Relaxed structures: Mg2Pd2Al

In Mg2Pd2Al, every Pd atom was replaced by Cu or Ir. Each began in the structure of Mg2Pd2Al, and the atoms and the lattice relaxed within its symmetry.

Mg2Pd2Al (Immm), relaxed in PBEsol:
{"group": "Immm", "cell": {"a": 4.012, "b": 5.513, "c": 7.768}, "sites": [["Al", "2b", 0, 0.5, 0.5], ["Mg", "4i", 0, 0, 0.3057], ["Pd", "4g", 0, 0.2576, 0]]}

Mg2Pd2Al (Immm), relaxed in r2SCAN+SOC:
{"group": "Immm", "cell": {"a": 4.022, "b": 5.541, "c": 7.772}, "sites": [["Al", "2b", 0, 0.5, 0.5], ["Mg", "4i", 0, 0, 0.3058], ["Pd", "4g", 0, 0.257, 0]]}

Mg2Cu2Al (Immm), relaxed in PBEsol:
{"group": "Immm", "cell": {"a": 4.074, "b": 5.087, "c": 7.768}, "sites": [["Al", "2b", 0, 0.5, 0.5], ["Cu", "4g", 0, 0.2604, 0], ["Mg", "4i", 0, 0, 0.3059]]}

Mg2Cu2Al (Immm), relaxed in r2SCAN+SOC:
{"group": "Immm", "cell": {"a": 4.09, "b": 5.098, "c": 7.767}, "sites": [["Al", "2b", 0, 0.5, 0.5], ["Cu", "4g", 0, 0.2601, 0], ["Mg", "4i", 0, 0, 0.3064]]}

Mg2Ir2Al (Immm), relaxed in r2SCAN+SOC:
{"group": "Immm", "cell": {"a": 3.915, "b": 5.504, "c": 7.826}, "sites": [["Al", "2b", 0, 0.5, 0.5], ["Ir", "4g", 0, 0.2696, 0], ["Mg", "4i", 0, 0, 0.2997]]}

Mg2Cu2Al (Immm), held on the lattice of Mg2Pd2Al, relaxed in r2SCAN:
{"group": "Immm", "cell": {"a": 4.018, "b": 5.542, "c": 7.782}, "sites": [["Al", "2b", 0, 0.5, 0.5], ["Cu", "4g", 0, 0.2656, 0], ["Mg", "4i", 0, 0, 0.3062]]}

Mg2Cu2Al (Immm), held on the lattice of Mg2Pd2Al, relaxed in PBEsol:
{"group": "Immm", "cell": {"a": 4.012, "b": 5.513, "c": 7.768}, "sites": [["Al", "2b", 0, 0.5, 0.5], ["Cu", "4g", 0, 0.2668, 0], ["Mg", "4i", 0, 0, 0.3056]]}

Mg2Cu2Al (Immm), held on the lattice of Mg2Pd2Al, relaxed in r2SCAN+SOC:
{"group": "Immm", "cell": {"a": 4.022, "b": 5.541, "c": 7.772}, "sites": [["Al", "2b", 0, 0.5, 0.5], ["Cu", "4g", 0, 0.2657, 0], ["Mg", "4i", 0, 0, 0.3062]]}
